Computed properties of FePtPdCo (I-4m2)

This crystal was derived from FePtPdNi (I-4m2) by replacing Ni by Co.

We optimised the atoms and lattice with plane-wave PBEsol in VASP, keeping the symmetry. For comparison we relaxed it with the machine-learned potential SevenNet-l3i5.

Computing times, on virtual CPUs of a shared AMD EPYC server
Method | k-points | One run
PBEsol (VASP) | 14×14×14 | not given
SevenNet-l3i5 | n/a | under 1 s on 1 CPU
PBEsol+DMFT (w2dynamics) | 16×16×16 | 19 min on 8 CPUs
One run is the wall time to compute the 4-atom cell from scratch, at fixed geometry with those k-points, plus any analysis of its bands, orbitals and charges, which differs between methods. DMFT's k-points and times are for primitive cells, which can have fewer atoms, and one run covers its bands and all the iterations of its loop.

A machine-learned potential finds that this structure, once disturbed, distorts and gains at least 5 meV per atom. The anisotropy is the energy with the spins across an axis, as a mean over such directions, less that with them along it. Here that axis is the crystal's main axis of symmetry. It is the spin-orbit part alone, with no dipolar or shape energy, for a perfectly ordered crystal at 0 K, from the magnetic force theorem on a finer k-mesh than the one listed (in the first method, 23×23×23). In tests on 17 metals, PBEsol gave the measured sign for 16, but came within a factor of two for only 10. Bulk FePtPdCo was computed with parallel spins. At its relaxed geometry under PBEsol, the lower of two antiparallel starts ends about 25 meV per magnetic atom higher, and no other order was tried.

The crystal is tetragonal (I-4m2). Its primitive cell in fractional coordinates:
a, b, c = 4.555, 4.555, 4.555 Å; α, β, γ = 131.31°, 131.31°, 71.31°
Fe 0 0 0
Co 0.5 0.5 0
Pd 0.25 0.75 0.5
Pt 0.75 0.25 0.5

Formation energy (eV/atom): PBEsol gives −0.083, SevenNet-l3i5 gives −0.079
Spin moment per atom (μB): PBEsol gives 1.38
Volume per atom (Å³): PBEsol gives 13.05, SevenNet-l3i5 gives 13.78
Magnetocrystalline anisotropy (positive for an easy axis), in meV/atom: PBEsol gives 0.644

It has no band gap in PBEsol, and the states at the Fermi level are mainly Co d and Fe d. In GPAW, PBEsol gives a magnetocrystalline anisotropy (positive for an easy axis) of 0.590 meV/atom. Dynamical mean-field theory (PBEsol+DMFT in w2dynamics; U = 7.3 eV and J = 0.88 eV on Co d; U = 6.6 eV and J = 0.82 eV on Fe d; U = 5.1 eV and J = 0.7 eV on Pd d) describes the paramagnet at 600 K. Such results depend on U and J. The paramagnet is a bad metal, in which d electrons of Fe scatter too strongly to form quasiparticles, so it has no mass enhancement. It has unscreened d moments of up to 2.7 μB.

At 0 K, SevenNet-l3i5 finds it unstable, with imaginary vibration at the zone centre (down to 106i cm⁻¹).